Relaxed structures: Mg3Nb6O11

In Mg3Nb6O11, one Mg atom in 6 (6-fold site) was replaced by Cr, Se or W. All runs used one cell of 40 atoms, in which the atoms and the lattice relaxed.

Cr substituting for Mg (6-fold site) in Mg3Nb6O11 (P-3m1), 1 in 6, spin-polarized, relaxed in r2SCAN (our DFT code):
{"group": "P-3m1", "cell": {"a": 6.054, "c": 14.872}, "sites": [["Cr", "1a", 0, 0, 0], ["Mg", "1b", 0, 0, 0.5], ["Mg", "2d", "1/3", "2/3", 0.0358], ["Mg", "2d", "1/3", "2/3", 0.5381], ["Nb", "6i", 0.154, 0.308, 0.3258], ["Nb", "6i", 0.1543, 0.3085, 0.8264], ["O", "2d", "1/3", "2/3", 0.4051], ["O", "2d", "1/3", "2/3", 0.905], ["O", "6i", 0.0006, 0.5003, 0.2479], ["O", "6i", 0.1538, 0.3077, 0.081], ["O", "6i", 0.156, 0.312, 0.5867]]}

Cr substituting for Mg (6-fold site) in Mg3Nb6O11 (P-3m1), 1 in 6, spin-polarized, relaxed in PBEsol (our DFT code):
{"group": "P-3m1", "cell": {"a": 6.035, "c": 14.763}, "sites": [["Cr", "1a", 0, 0, 0], ["Mg", "1b", 0, 0, 0.5], ["Mg", "2d", "1/3", "2/3", 0.036], ["Mg", "2d", "1/3", "2/3", 0.5387], ["Nb", "6i", 0.1545, 0.3089, 0.8282], ["Nb", "6i", 0.1547, 0.3094, 0.3247], ["O", "2d", "1/3", "2/3", 0.4048], ["O", "2d", "1/3", "2/3", 0.9052], ["O", "6i", 0.0003, 0.5001, 0.2469], ["O", "6i", 0.1549, 0.3099, 0.0805], ["O", "6i", 0.1557, 0.3115, 0.588]]}

Cr substituting for Mg (6-fold site) in Mg3Nb6O11 (P-3m1), 1 in 6, spin-polarized, relaxed in vdW-DF2 (VASP):
{"group": "P-3m1", "cell": {"a": 6.192, "c": 15.113}, "sites": [["Cr", "1a", 0, 0, 0], ["Mg", "1b", 0, 0, 0.5], ["Mg", "2d", "1/3", "2/3", 0.0361], ["Mg", "2d", "1/3", "2/3", 0.5388], ["Nb", "6i", 0.1541, 0.3083, 0.8277], ["Nb", "6i", 0.1542, 0.3084, 0.3259], ["O", "2d", "1/3", "2/3", 0.4063], ["O", "2d", "1/3", "2/3", 0.906], ["O", "6i", 0.0004, 0.5002, 0.2479], ["O", "6i", 0.1561, 0.3121, 0.5866], ["O", "6i", 0.1564, 0.3128, 0.0814]]}

Cr substituting for Mg (6-fold site) in Mg3Nb6O11 (P-3m1), 1 in 6, spin-polarized, relaxed in r2SCAN+rVV10 (our DFT code):
{"group": "P-3m1", "cell": {"a": 6.04, "c": 14.836}, "sites": [["Cr", "1a", 0, 0, 0], ["Mg", "1b", 0, 0, 0.5], ["Mg", "2d", "1/3", "2/3", 0.0359], ["Mg", "2d", "1/3", "2/3", 0.538], ["Nb", "6i", 0.1541, 0.3082, 0.3259], ["Nb", "6i", 0.1543, 0.3087, 0.8266], ["O", "2d", "1/3", "2/3", 0.4052], ["O", "2d", "1/3", "2/3", 0.9052], ["O", "6i", 0.0007, 0.5003, 0.2478], ["O", "6i", 0.1542, 0.3084, 0.0808], ["O", "6i", 0.1562, 0.3124, 0.5865]]}

Se substituting for Mg (6-fold site) in Mg3Nb6O11 (P-3m1), 1 in 6, spin-polarized, relaxed in r2SCAN (our DFT code):
{"group": "C2", "cell": {"a": 10.453, "b": 6.051, "c": 15.449, "beta": 92.0}, "sites": [["Mg", "2a", 0, 0.991, 0], ["Mg", "4c", 0.1568, 0.5273, 0.5331], ["Mg", "4c", 0.1689, 0.4912, 0.0382], ["Nb", "4c", 0.0677, 0.7577, 0.8319], ["Nb", "4c", 0.0687, 0.2243, 0.8325], ["Nb", "4c", 0.0937, 0.7603, 0.3203], ["Nb", "4c", 0.1, 0.224, 0.3197], ["Nb", "4c", 0.138, 0.9838, 0.6816], ["Nb", "4c", 0.1634, 0.9897, 0.1681], ["O", "4c", 0.0165, 0.4916, 0.2381], ["O", "4c", 0.062, 0.7469, 0.6046], ["O", "4c", 0.0701, 0.2602, 0.6242], ["O", "4c", 0.0822, 0.2244, 0.0837], ["O", "4c", 0.0825, 0.7582, 0.0836], ["O", "4c", 0.1508, 0.9913, 0.9163], ["O", "4c", 0.162, 0.4899, 0.9095], ["O", "4c", 0.1913, 0.9875, 0.3895], ["O", "4c", 0.1914, 0.4998, 0.3964], ["O", "4c", 0.2382, 0.7431, 0.7605], ["O", "4c", 0.2388, 0.2361, 0.7622], ["Se", "2b", 0, 0.2135, 0.5]]}

Se substituting for Mg (6-fold site) in Mg3Nb6O11 (P-3m1), 1 in 6, spin-polarized, relaxed in PBEsol (our DFT code) (doubtful):
{"group": "C2", "cell": {"a": 10.359, "b": 6.027, "c": 15.482, "beta": 91.72}, "sites": [["Mg", "2a", 0, 0.9906, 0], ["Mg", "4c", 0.1579, 0.5297, 0.5332], ["Mg", "4c", 0.169, 0.49, 0.0377], ["Nb", "4c", 0.0686, 0.7557, 0.8323], ["Nb", "4c", 0.0696, 0.2253, 0.8325], ["Nb", "4c", 0.0943, 0.7589, 0.3201], ["Nb", "4c", 0.0989, 0.2253, 0.318], ["Nb", "4c", 0.1382, 0.9862, 0.6831], ["Nb", "4c", 0.1629, 0.9885, 0.168], ["O", "4c", 0.016, 0.4912, 0.2375], ["O", "4c", 0.0621, 0.7495, 0.6055], ["O", "4c", 0.0702, 0.2602, 0.6232], ["O", "4c", 0.0826, 0.7572, 0.0836], ["O", "4c", 0.0826, 0.2232, 0.084], ["O", "4c", 0.1513, 0.9904, 0.9156], ["O", "4c", 0.1623, 0.49, 0.9093], ["O", "4c", 0.1897, 0.9877, 0.3887], ["O", "4c", 0.1904, 0.5001, 0.3952], ["O", "4c", 0.2384, 0.7431, 0.7616], ["O", "4c", 0.2396, 0.2351, 0.7622], ["Se", "2b", 0, 0.2134, 0.5]]}

Se substituting for Mg (6-fold site) in Mg3Nb6O11 (P-3m1), 1 in 6, spin-polarized, relaxed in r2SCAN+rVV10 (our DFT code):
{"group": "C2", "cell": {"a": 10.442, "b": 6.03, "c": 15.39, "beta": 92.01}, "sites": [["Mg", "2b", 0, 0.9922, 0.5], ["Mg", "4c", 0.1567, 0.5286, 0.0325], ["Mg", "4c", 0.1689, 0.4924, 0.5382], ["Nb", "4c", 0.068, 0.7588, 0.3317], ["Nb", "4c", 0.069, 0.2255, 0.3323], ["Nb", "4c", 0.0937, 0.7616, 0.8208], ["Nb", "4c", 0.0995, 0.2251, 0.8203], ["Nb", "4c", 0.1385, 0.9848, 0.1808], ["Nb", "4c", 0.1634, 0.991, 0.6683], ["O", "4c", 0.0166, 0.4927, 0.7385], ["O", "4c", 0.0621, 0.7479, 0.1036], ["O", "4c", 0.0717, 0.2635, 0.1242], ["O", "4c", 0.0821, 0.2261, 0.5836], ["O", "4c", 0.0822, 0.759, 0.5835], ["O", "4c", 0.1511, 0.9925, 0.4165], ["O", "4c", 0.1622, 0.4912, 0.4095], ["O", "4c", 0.1915, 0.9882, 0.8902], ["O", "4c", 0.1916, 0.5009, 0.8973], ["O", "4c", 0.2385, 0.7445, 0.2601], ["O", "4c", 0.2393, 0.2366, 0.2619], ["Se", "2a", 0, 0.2134, 0]]}

W substituting for Mg (6-fold site) in Mg3Nb6O11 (P-3m1), 1 in 6, spin-polarized, relaxed in r2SCAN (our DFT code):
{"group": "P-3m1", "cell": {"a": 6.096, "c": 14.728}, "sites": [["Mg", "1b", 0, 0, 0.5], ["Mg", "2d", "1/3", "2/3", 0.0342], ["Mg", "2d", "1/3", "2/3", 0.5392], ["Nb", "6i", 0.1539, 0.3078, 0.8281], ["Nb", "6i", 0.1539, 0.3078, 0.3251], ["O", "2d", "1/3", "2/3", 0.4046], ["O", "2d", "1/3", "2/3", 0.9038], ["O", "6i", 0.0009, 0.5004, 0.7522], ["O", "6i", 0.1556, 0.3112, 0.5871], ["O", "6i", 0.163, 0.3261, 0.0818], ["W", "1a", 0, 0, 0]]}

W substituting for Mg (6-fold site) in Mg3Nb6O11 (P-3m1), 1 in 6, spin-polarized, relaxed in PBEsol (our DFT code):
{"group": "P-3m1", "cell": {"a": 6.077, "c": 14.636}, "sites": [["Mg", "1b", 0, 0, 0.5], ["Mg", "2d", "1/3", "2/3", 0.0345], ["Mg", "2d", "1/3", "2/3", 0.5397], ["Nb", "6i", 0.1545, 0.3089, 0.8295], ["Nb", "6i", 0.1546, 0.3091, 0.3242], ["O", "2d", "1/3", "2/3", 0.4042], ["O", "2d", "1/3", "2/3", 0.9041], ["O", "6i", 0.0012, 0.5006, 0.7531], ["O", "6i", 0.1554, 0.3108, 0.5882], ["O", "6i", 0.1629, 0.3259, 0.0812], ["W", "1a", 0, 0, 0]]}

W substituting for Mg (6-fold site) in Mg3Nb6O11 (P-3m1), 1 in 6, spin-polarized, relaxed in vdW-DF2 (VASP):
{"group": "P-3m1", "cell": {"a": 6.229, "c": 15.035}, "sites": [["Mg", "1b", 0, 0, 0.5], ["Mg", "2d", "1/3", "2/3", 0.0347], ["Mg", "2d", "1/3", "2/3", 0.5395], ["Nb", "6i", 0.1541, 0.3083, 0.3258], ["Nb", "6i", 0.1542, 0.3084, 0.8281], ["O", "2d", "1/3", "2/3", 0.4059], ["O", "2d", "1/3", "2/3", 0.9049], ["O", "6i", 0.0009, 0.5004, 0.7516], ["O", "6i", 0.1557, 0.3114, 0.5866], ["O", "6i", 0.1637, 0.3275, 0.0822], ["W", "1a", 0, 0, 0]]}

W substituting for Mg (6-fold site) in Mg3Nb6O11 (P-3m1), 1 in 6, spin-polarized, relaxed in r2SCAN+rVV10 (our DFT code):
{"group": "P-3m1", "cell": {"a": 6.083, "c": 14.692}, "sites": [["Mg", "1b", 0, 0, 0.5], ["Mg", "2d", "1/3", "2/3", 0.0342], ["Mg", "2d", "1/3", "2/3", 0.5391], ["Nb", "6i", 0.154, 0.308, 0.8282], ["Nb", "6i", 0.154, 0.308, 0.3252], ["O", "2d", "1/3", "2/3", 0.4047], ["O", "2d", "1/3", "2/3", 0.9041], ["O", "6i", 0.0008, 0.5004, 0.7522], ["O", "6i", 0.1558, 0.3116, 0.5869], ["O", "6i", 0.1633, 0.3266, 0.0817], ["W", "1a", 0, 0, 0]]}

W substituting for Mg (6-fold site) in Mg3Nb6O11 (P-3m1), 1 in 6, spin-polarized, relaxed in HSE06 (our DFT code):
{"group": "P-3m1", "cell": {"a": 6.068, "c": 14.715}, "sites": [["Mg", "1b", 0, 0, 0.5], ["Mg", "2d", "1/3", "2/3", 0.0341], ["Mg", "2d", "1/3", "2/3", 0.539], ["Nb", "6i", 0.1536, 0.3072, 0.8276], ["Nb", "6i", 0.1537, 0.3074, 0.3251], ["O", "2d", "1/3", "2/3", 0.4042], ["O", "2d", "1/3", "2/3", 0.9032], ["O", "6i", 0.0008, 0.5004, 0.7519], ["O", "6i", 0.1555, 0.311, 0.5877], ["O", "6i", 0.1628, 0.3256, 0.0832], ["W", "1a", 0, 0, 0]]}
